Relaxed structures: ZrAlSb2

In ZrAlSb2, every Al atom was replaced by Si, Zn or In. Each began in the structure of ZrAlSb2, and the atoms and the lattice relaxed within its symmetry.

ZrAlSb2 (Amm2), relaxed in PBEsol (our DFT code):
{"group": "Amm2", "cell": {"a": 4.126, "b": 3.89, "c": 11.074}, "sites": [["Al", "2b", 0.5, 0, 0.1805], ["Sb", "2a", 0, 0, 0.7117], ["Sb", "2b", 0.5, 0, 0.4232], ["Zr", "2a", 0, 0, 0.9992]]}

ZrAlSb2 (Amm2), relaxed in LDA (CP2K):
{"group": "Amm2", "cell": {"a": 4.089, "b": 3.882, "c": 11.023}, "sites": [["Al", "2b", 0.5, 0, 0.1819], ["Sb", "2a", 0, 0, 0.7105], ["Sb", "2b", 0.5, 0, 0.4228], ["Zr", "2a", 0, 0, 0.9994]]}

ZrSiSb2 (Amm2), relaxed in PBEsol (our DFT code):
{"group": "Amm2", "cell": {"a": 3.967, "b": 4.05, "c": 10.754}, "sites": [["Sb", "2a", 0, 0, 0.2863], ["Sb", "2b", 0.5, 0, 0.581], ["Si", "2b", 0.5, 0, 0.8214], ["Zr", "2a", 0, 0, 0.9968]]}

ZrSiSb2 (Amm2), relaxed in LDA (CP2K):
{"group": "Amm2", "cell": {"a": 3.947, "b": 4.042, "c": 10.699}, "sites": [["Sb", "2a", 0, 0, 0.2867], ["Sb", "2b", 0.5, 0, 0.5811], ["Si", "2b", 0.5, 0, 0.8211], ["Zr", "2a", 0, 0, 0.9965]]}

ZrZnSb2 (Amm2), relaxed in PBEsol (our DFT code):
{"group": "Amm2", "cell": {"a": 4.071, "b": 3.842, "c": 11.071}, "sites": [["Sb", "2a", 0, 0, 0.7118], ["Sb", "2b", 0.5, 0, 0.4237], ["Zn", "2b", 0.5, 0, 0.1796], ["Zr", "2a", 0, 0, 0.9995]]}

ZrZnSb2 (Amm2), relaxed in LDA (CP2K):
{"group": "Amm2", "cell": {"a": 4.036, "b": 3.84, "c": 11.013}, "sites": [["Sb", "2a", 0, 0, 0.7107], ["Sb", "2b", 0.5, 0, 0.4239], ["Zn", "2b", 0.5, 0, 0.1804], ["Zr", "2a", 0, 0, 0.9996]]}

ZrInSb2 (Amm2), relaxed in LDA (CP2K):
{"group": "Amm2", "cell": {"a": 4.266, "b": 3.956, "c": 11.28}, "sites": [["In", "2b", 0.5, 0, 0.1799], ["Sb", "2a", 0, 0, 0.7098], ["Sb", "2b", 0.5, 0, 0.429], ["Zr", "2a", 0, 0, 0.9959]]}

ZrZnSb2 (Amm2), held on the lattice of ZrAlSb2, relaxed in r2SCAN (our DFT code):
{"group": "Amm2", "cell": {"a": 4.134, "b": 3.949, "c": 11.267}, "sites": [["Sb", "2a", 0, 0, 0.7059], ["Sb", "2b", 0.5, 0, 0.4254], ["Zn", "2b", 0.5, 0, 0.1847], ["Zr", "2a", 0, 0, 0.9986]]}

ZrZnSb2 (Amm2), held on the lattice of ZrAlSb2, relaxed in PBEsol (our DFT code):
{"group": "Amm2", "cell": {"a": 4.126, "b": 3.89, "c": 11.074}, "sites": [["Sb", "2a", 0, 0, 0.7107], ["Sb", "2b", 0.5, 0, 0.425], ["Zn", "2b", 0.5, 0, 0.1798], ["Zr", "2a", 0, 0, 0.9991]]}

ZrZnSb2 (Amm2), held on the lattice of ZrAlSb2, relaxed in LDA (CP2K):
{"group": "Amm2", "cell": {"a": 4.09, "b": 3.882, "c": 11.022}, "sites": [["Sb", "2a", 0, 0, 0.7098], ["Sb", "2b", 0.5, 0, 0.425], ["Zn", "2b", 0.5, 0, 0.1804], ["Zr", "2a", 0, 0, 0.9993]]}
